Relaxed structures: MgLaSi2

One point defect at a time was put into MgLaSi2: Mg vacancy; Mg-on-Si antisite (3-fold site). The perfect cell has 32 atoms. Its lattice was held, and the atoms relaxed.

A neutral Mg vacancy in MgLaSi2 (I41/amd), 32-atom cell, relaxed in r2SCAN:
31
Lattice="4.3317 -4.3317 0 4.3317 4.3317 0 -2.1659 -2.1659 18.465" pbc="T T T"
Mg 4.331 -2.165 -0.001
Mg 2.17 0 -0.001
Mg 6.494 0 -0.001
Mg 4.332 2.165 -0.001
Si 2.166 -2.166 1.776
Si 2.166 2.166 1.758
La 0 0 2.83
La 4.332 0 2.831
Si 2.166 -2.166 4.105
Si 2.166 2.166 4.079
Si 2.166 0.022 5.178
Si 6.497 -0.022 5.178
La 4.328 -2.166 6.422
La 4.335 2.166 6.422
Si 2.166 -0.034 7.487
Si 6.497 0.034 7.487
Mg 0 0 9.235
Mg 4.332 0 9.235
Mg 2.166 2.166 9.234
Si 2.165 -4.288 10.977
Si 2.166 -0.044 10.977
La 0.01 -2.166 12.048
La 4.321 -2.166 12.048
Si 2.166 -4.361 13.289
Si 2.166 0.03 13.289
Si 0 0 14.364
Si 4.332 0 14.365
La 2.166 -2.166 15.631
La 2.166 2.166 15.65
Si 0 0 16.692
Si 4.332 0 16.694

A neutral Mg vacancy in MgLaSi2 (I41/amd), 32-atom cell, relaxed in PBEsol:
31
Lattice="4.2723 -4.2723 0 4.2723 4.2723 0 -2.1361 -2.1361 18.3952" pbc="T T T"
Mg 4.271 -2.136 0.003
Mg 4.273 2.136 0.003
Si 2.136 2.136 1.749
Si 2.136 -2.136 1.766
La 0 0 2.834
La 4.272 0 2.835
Si 2.136 -2.136 4.089
Si 2.136 2.136 4.066
Si 2.136 0.015 5.17
Si 6.408 -0.015 5.17
La 4.277 -2.136 6.382
La 4.268 2.136 6.382
Si 2.136 -0.059 7.478
Si 6.408 0.059 7.478
Mg 0 0 9.196
Mg 4.272 0 9.196
Mg 2.136 2.136 9.203
Si 2.136 -4.202 10.915
Si 2.136 -0.07 10.915
La -0.001 -2.136 12.017
La 4.273 -2.136 12.017
Si 2.136 -4.3 13.225
Si 2.136 0.027 13.225
Si 0 0 14.312
Si 4.272 0 14.313
La 2.136 -2.136 15.557
La 2.136 2.136 15.573
Si 0 0 16.634
Si 4.272 0 16.636
Mg 0.003 -2.137 18.391
Mg 4.269 -2.136 18.391

A neutral Mg-on-Si antisite (3-fold site) in MgLaSi2 (I41/amd), 32-atom cell, relaxed in r2SCAN:
32
Lattice="4.3317 -4.3317 0 4.3317 4.3317 0 -2.1659 -2.1659 18.465" pbc="T T T"
Mg 4.342 -2.166 0.051
Mg 2.166 0.009 0.05
Mg 6.498 -0.009 0.05
Mg 4.321 2.166 0.051
Si 2.166 -2.166 1.789
Si 2.166 2.166 1.821
La 0 0 2.863
La 4.332 0 2.863
Si 2.166 -2.166 4.106
Si 2.166 2.166 4.131
Si 2.162 -0.001 5.143
Si 6.501 0.001 5.143
La 4.332 -2.167 6.402
La 4.331 2.167 6.402
Si 2.168 -0.004 7.453
Si 6.495 0.004 7.453
Mg 2.166 -2.166 9.194
Mg 0 0 9.203
Mg 4.332 0 9.189
Mg 2.166 2.166 9.194
Si 2.155 -4.331 10.924
Si 2.177 -0.001 10.924
La 0 -2.206 11.947
La 4.331 -2.125 11.947
Si 2.103 -4.333 13.242
Si 2.229 0.001 13.242
Mg 0 0 14.391
Si 4.332 0 14.385
La 2.166 -2.166 15.692
La 2.166 2.166 15.691
Si 4.332 0 16.727
Si 0 0 16.846

A neutral Mg-on-Si antisite (3-fold site) in MgLaSi2 (I41/amd), 32-atom cell, relaxed in PBEsol:
32
Lattice="4.2723 -4.2723 0 4.2723 4.2723 0 -2.1361 -2.1361 18.3952" pbc="T T T"
Mg 2.136 0.006 0.046
Mg 6.409 -0.006 0.046
Mg 4.279 -2.137 0.052
Mg 4.265 2.137 0.052
Si 2.136 -2.136 1.776
Si 2.136 2.136 1.804
La 0 0 2.862
La 4.272 0 2.863
Si 2.136 -2.136 4.086
Si 2.136 2.136 4.107
Si 2.132 -0.001 5.129
Si 6.412 0.001 5.129
La 4.272 -2.137 6.367
La 4.272 2.137 6.367
Si 2.138 -0.003 7.431
Si 6.406 0.003 7.431
Mg 2.136 -2.136 9.162
Mg 0 0 9.166
Mg 4.272 0 9.154
Mg 2.136 2.136 9.162
Si 2.127 -4.271 10.879
Si 2.146 -0.001 10.879
La 0.001 -2.176 11.915
La 4.272 -2.096 11.915
Si 2.073 -4.273 13.19
Si 2.2 0.001 13.19
Mg 0 0 14.338
Si 4.272 0 14.336
La 2.136 -2.136 15.626
La 2.136 2.136 15.624
Si 4.272 0 16.669
Si 0 0 16.781
